Relaxed structures: PbSe

Shear strain was applied to PbSe between [001] and [110]. The strain is the decrease of the right angle between them, in hundredths of a radian. Only the atoms relaxed in the strained cells.

PbSe (Fm-3m), relaxed in optB88-vdW (VASP):
{"group": "Fm-3m", "cell": {"a": 6.201}, "sites": [["Pb", "4a", 0, 0, 0], ["Se", "4b", 0, 0, 0.5]]}

PbSe (Fm-3m), +1.8% shear strain between [001] and [110], relaxed in HSE06 (our DFT code):
{"group": "C2/m", "cell": {"a": 7.494, "b": 4.364, "c": 4.364, "beta": 124.58}, "sites": [["Pb", "2a", 0, 0, 0], ["Se", "2d", 0, 0.5, 0.5]]}

PbSe (Fm-3m), +1.8% shear strain between [001] and [110], relaxed in PBEsol (Quantum ESPRESSO):
{"group": "C2/m", "cell": {"a": 7.403, "b": 4.311, "c": 4.311, "beta": 124.58}, "sites": [["Pb", "2a", 0, 0, 0], ["Se", "2d", 0, 0.5, 0.5]]}

PbSe (Fm-3m), +1.8% shear strain between [001] and [110], relaxed in r2SCAN (our DFT code):
{"group": "C2/m", "cell": {"a": 7.502, "b": 4.368, "c": 4.368, "beta": 124.58}, "sites": [["Pb", "2a", 0, 0, 0], ["Se", "2d", 0, 0.5, 0.5]]}

PbSe (Fm-3m), +1.8% shear strain between [001] and [110], relaxed in optB88-vdW (VASP):
{"group": "C2/m", "cell": {"a": 7.53, "b": 4.385, "c": 4.385, "beta": 124.58}, "sites": [["Pb", "2a", 0, 0, 0], ["Se", "2d", 0, 0.5, 0.5]]}

PbSe (Fm-3m), +1.8% shear strain between [001] and [110], relaxed in SCAN (GPAW):
{"group": "C2/m", "cell": {"a": 7.473, "b": 4.351, "c": 4.352, "beta": 124.58}, "sites": [["Pb", "2a", 0, 0, 0], ["Se", "2d", 0, 0.5, 0.5]]}

PbSe (Fm-3m), +1.8% shear strain between [001] and [110], relaxed in LDA (CP2K):
{"group": "C2/m", "cell": {"a": 7.29, "b": 4.245, "c": 4.245, "beta": 124.58}, "sites": [["Pb", "2a", 0, 0, 0], ["Se", "2d", 0, 0.5, 0.5]]}

PbSe (Fm-3m), +3.6% shear strain between [001] and [110], relaxed in HSE06 (our DFT code):
{"group": "C2/m", "cell": {"a": 7.43, "b": 4.364, "c": 4.365, "beta": 123.88}, "sites": [["Pb", "2a", 0, 0, 0], ["Se", "2d", 0, 0.5, 0.5]]}

PbSe (Fm-3m), +3.6% shear strain between [001] and [110], relaxed in PBEsol (Quantum ESPRESSO):
{"group": "C2/m", "cell": {"a": 7.34, "b": 4.311, "c": 4.311, "beta": 123.88}, "sites": [["Pb", "2a", 0, 0, 0], ["Se", "2d", 0, 0.5, 0.5]]}

PbSe (Fm-3m), +3.6% shear strain between [001] and [110], relaxed in r2SCAN (our DFT code):
{"group": "C2/m", "cell": {"a": 7.438, "b": 4.368, "c": 4.369, "beta": 123.88}, "sites": [["Pb", "2a", 0, 0, 0], ["Se", "2d", 0, 0.5, 0.5]]}

PbSe (Fm-3m), +3.6% shear strain between [001] and [110], relaxed in optB88-vdW (VASP):
{"group": "C2/m", "cell": {"a": 7.466, "b": 4.385, "c": 4.385, "beta": 123.88}, "sites": [["Pb", "2a", 0, 0, 0], ["Se", "2d", 0, 0.5, 0.5]]}

PbSe (Fm-3m), +3.6% shear strain between [001] and [110], relaxed in SCAN (GPAW):
{"group": "C2/m", "cell": {"a": 7.409, "b": 4.351, "c": 4.352, "beta": 123.88}, "sites": [["Pb", "2a", 0, 0, 0], ["Se", "2d", 0, 0.5, 0.5]]}

PbSe (Fm-3m), +3.6% shear strain between [001] and [110], relaxed in LDA (CP2K):
{"group": "C2/m", "cell": {"a": 7.228, "b": 4.245, "c": 4.246, "beta": 123.88}, "sites": [["Pb", "2a", 0, 0, 0], ["Se", "2d", 0, 0.5, 0.5]]}

PbSe (Fm-3m), +5.4% shear strain between [001] and [110], relaxed in HSE06 (our DFT code):
{"group": "C2/m", "cell": {"a": 7.366, "b": 4.364, "c": 4.365, "beta": 123.19}, "sites": [["Pb", "2a", 0, 0, 0], ["Se", "2d", 0, 0.5, 0.5]]}

PbSe (Fm-3m), +5.4% shear strain between [001] and [110], relaxed in PBEsol (Quantum ESPRESSO):
{"group": "C2/m", "cell": {"a": 7.277, "b": 4.311, "c": 4.312, "beta": 123.19}, "sites": [["Pb", "2a", 0, 0, 0], ["Se", "2d", 0, 0.5, 0.5]]}

PbSe (Fm-3m), +5.4% shear strain between [001] and [110], relaxed in r2SCAN (our DFT code):
{"group": "C2/m", "cell": {"a": 7.374, "b": 4.368, "c": 4.37, "beta": 123.19}, "sites": [["Pb", "2a", 0, 0, 0], ["Se", "2d", 0, 0.5, 0.5]]}

PbSe (Fm-3m), +5.4% shear strain between [001] and [110], relaxed in optB88-vdW (VASP):
{"group": "C2/m", "cell": {"a": 7.401, "b": 4.385, "c": 4.386, "beta": 123.19}, "sites": [["Pb", "2a", 0, 0, 0], ["Se", "2d", 0, 0.5, 0.5]]}

PbSe (Fm-3m), +5.4% shear strain between [001] and [110], relaxed in SCAN (GPAW):
{"group": "C2/m", "cell": {"a": 7.345, "b": 4.351, "c": 4.353, "beta": 123.19}, "sites": [["Pb", "2a", 0, 0, 0], ["Se", "2d", 0, 0.5, 0.5]]}

PbSe (Fm-3m), +5.4% shear strain between [001] and [110], relaxed in LDA (CP2K):
{"group": "C2/m", "cell": {"a": 7.166, "b": 4.245, "c": 4.247, "beta": 123.19}, "sites": [["Pb", "2a", 0, 0, 0], ["Se", "2d", 0, 0.5, 0.5]]}
